FeIr2Co (Pmmn)

FeIr2Co was modelled from CrIr2Co (Pmmn) by replacing Cr by Fe.

Method
PBEsol: plane-wave DFT (VASP), gave the structure
PET-OMat-S: machine-learned potential, relaxed for itself
r2SCAN: meta-GGA DFT (GPAW), at the PBEsol geometry
MS-PBEl: meta-GGA DFT (VASP), at the PBEsol geometry

Computing times, on virtual CPUs of a shared AMD EPYC server
Method | k-points | One run
PBEsol (VASP) | 9×7×9 | not given
r2SCAN (GPAW) | 9×7×9 | 9.6 min on 8 CPUs
MS-PBEl (VASP) | 9×7×9 | not given
PET-OMat-S | n/a | under 1 s on 1 CPU
PBEsol+DMFT (w2dynamics) | 8×8×6 | not given
One run is the wall time to compute the 8-atom cell from scratch, at fixed geometry with those k-points, plus any analysis of its bands, orbitals and charges, which differs between methods. DMFT's k-points and times are for primitive cells, which can have fewer atoms, and one run covers its bands and all the iterations of its loop.

MS-PBEl is a meta-GGA “made simple”, meant for molecules on metals. The density of states is a broadened average over interpolated bands, and can be 20% or more from the value at the Fermi level itself. The spins were started parallel, and another order may lie lower. A review of the runs doubts the formation energy from r2SCAN (GPAW), as the result may owe much to the strain of another method's geometry.

Structure
The crystal is orthorhombic (Pmmn). Its primitive cell in POSCAR format:
FeIr2Co
1.0
4.1576 0 0
0 5.3109 0
0 0 4.4313
Fe Co Ir
2 2 4
Direct
0.5 0.5 0.1678
0 0 0.8322
0.5 0 0.1676
0 0.5 0.8324
0.5 0.2501 0.6809
0 0.2499 0.3191
0.5 0.7499 0.6809
0 0.7501 0.3191

Properties
Formation energy (eV/atom): PBEsol gives −0.038, PET-OMat-S gives −0.033
Spin moment per atom (μB): PBEsol gives 0.60, r2SCAN gives 0.97, MS-PBEl gives 0.87
Volume per atom (Å³): PBEsol gives 12.23, PET-OMat-S gives 12.60
Bulk modulus (GPa): PET-OMat-S gives 167
Density of states at E_F (states/eV per atom): PBEsol gives 1.26, r2SCAN gives 1.00, MS-PBEl gives 0.91

It has no band gap in PBEsol, and the states at the Fermi level are mainly Ir d, Co d and Fe d. In Quantum ESPRESSO, PBEsol gives a spin moment per atom of 0.67 μB. Dynamical mean-field theory (PBEsol+DMFT in w2dynamics; U = 7.3 eV and J = 0.88 eV on Co d; U = 6.6 eV and J = 0.82 eV on Fe d) describes the paramagnet at 600 K. Such results depend on U and J. The paramagnet is a metal whose quasiparticles are damped, so its mass enhancement is rough. It has a mass enhancement of 2.0 and unscreened d moments of up to 1.3 μB.

Stability
At 0 K, PET-OMat-S finds no imaginary vibration in a supercell of 64 atoms.